Relaxed structures: MgHgZn2S4

The amount of N in MgHgZn2S4 was varied, by putting it in place of one S atom (next to 1 Hg and 3 Zn) in cells of 32 and 8 atoms. In each cell the atoms and the lattice relaxed.

MgHgZn2S4 (P3m1), relaxed in RPBE (GPAW):
{"group": "P3m1", "cell": {"a": 4.03, "c": 13.293}, "sites": [["Hg", "1b", "1/3", "2/3", 0.0094], ["Mg", "1a", 0, 0, 0.7385], ["S", "1a", 0, 0, 0.9254], ["S", "1b", "1/3", "2/3", 0.2045], ["S", "1b", "1/3", "2/3", 0.6755], ["S", "1c", "2/3", "1/3", 0.4401], ["Zn", "1b", "1/3", "2/3", 0.4963], ["Zn", "1c", "2/3", "1/3", 0.2604]]}

N substituting for S (next to 1 Hg and 3 Zn) in MgHgZn2S4 (P3m1), 6.25% N, spin-polarized, relaxed in PBEsol (VASP):
{"group": "P3m1", "cell": {"a": 7.699, "c": 12.977}, "sites": [["Hg", "1a", 0, 0, 0.05], ["Hg", "3d", 0.5024, 0.0047, 0.0144], ["Mg", "1b", "1/3", "2/3", 0.7361], ["Mg", "3d", 0.3327, 0.1664, 0.7406], ["N", "1a", 0, 0, 0.214], ["S", "1a", 0, 0, 0.6726], ["S", "1b", "1/3", "2/3", 0.9246], ["S", "1c", "2/3", "1/3", 0.4343], ["S", "3d", 0.0044, 0.5022, 0.2043], ["S", "3d", 0.1655, 0.3309, 0.4346], ["S", "3d", 0.3158, 0.1579, 0.9303], ["S", "3d", 0.5009, 0.0019, 0.6703], ["Zn", "1a", 0, 0, 0.4949], ["Zn", "1c", "2/3", "1/3", 0.2542], ["Zn", "3d", 0.0001, 0.5001, 0.4906], ["Zn", "3d", 0.1442, 0.2884, 0.2547]]}

N substituting for S (next to 1 Hg and 3 Zn) in MgHgZn2S4 (P3m1), 25% N, relaxed in PBEsol (VASP):
8
Lattice="3.6675 0 0 -1.8337 3.1761 0 0 0 13.0313" pbc="T T T"
Hg 0 2.117 0.623
N 0 2.117 2.731
Zn 1.834 1.059 3.121
S 1.834 1.059 5.506
Zn 0 2.117 6.364
S 0 2.117 8.661
Mg 0 0 9.711
S 0 0 12.149

N substituting for S (next to 1 Hg and 3 Zn) in MgHgZn2S4 (P3m1), 25% N, relaxed in RPBE (GPAW):
8
Lattice="3.8073 0 0 -1.9036 3.2972 0 0 0 13.2244" pbc="T T T"
Hg 0 2.198 0.594
N 0 2.198 2.744
Zn 1.904 1.099 3.194
S 1.904 1.099 5.626
Zn 0 2.198 6.464
S 0 2.198 8.839
Mg 0 0 9.819
S 0 0 12.31
